Crystal record: Ag3Cu4 (R-3m)

The starting structure is a calculated one from the Open Quantum Materials Database.

Method
Our DFT code relaxed the cell in r2SCAN, with our DFT code's soft PAW datasets, plane waves to 500 eV, Gaussian smearing of 0.1 eV. A copy was also relaxed with PBEsol (our DFT code) and the machine-learned potential MACE-MPA-0.

Computing times, on virtual CPUs of a shared AMD EPYC server
Method | k-points | One run
r2SCAN (our DFT code) | 16×16×16 | 2.6 min on 2 CPUs
r2SCAN (VASP) | 16×16×16 | not given
PBEsol (our DFT code) | 16×16×16 | 1.7 min on 2 CPUs
r2SCAN+SOC (our DFT code) | 16×16×16 | 1.8 min on 8 CPUs
mBEEF (VASP) | 16×16×16 | not given
MACE-MPA-0 | n/a | under 1 s on 1 CPU
One run is the wall time to compute the 7-atom cell from scratch, at fixed geometry with those k-points, plus any analysis of its bands, orbitals and charges, which differs between methods.

The density of states is a broadened average over interpolated bands, and can be 20% or more from the value at the Fermi level itself.

Structure
The crystal is trigonal (R-3m). Its primitive cell in extended XYZ format, in Å:
7
Lattice="-2.7399 0 0 1.3699 -2.3728 0 1.3699 0.7909 15.2247" pbc="T T T"
Cu 0 0 6.639
Cu 0 -1.582 8.586
Cu -1.37 -0.791 4.71
Cu 1.37 -0.791 10.515
Ag 0 0 0
Ag 0 0 12.726
Ag 0 -1.582 2.498

Properties
Property | r2SCAN | PBEsol | MACE-MPA-0
Formation energy (eV/atom) | 0.110 | 0.100 | 0.095
Volume per atom (Å³) | 14.14 | 13.81 | 14.81
Bulk modulus (GPa) | n/a | 140 | 105
Density of states at E_F (states/eV per atom) | 0.27 | 0.28 | n/a
Shear modulus (GPa) | n/a | 39 | 33
Debye temperature from elasticity (K) | n/a | 278 | 258
Highest phonon at Γ (cm⁻¹) | n/a | 251 | 230

It has no band gap in r2SCAN.

Stability
At 0 K, PBEsol finds no imaginary vibration at the zone centre. In r2SCAN it is unstable against its elements.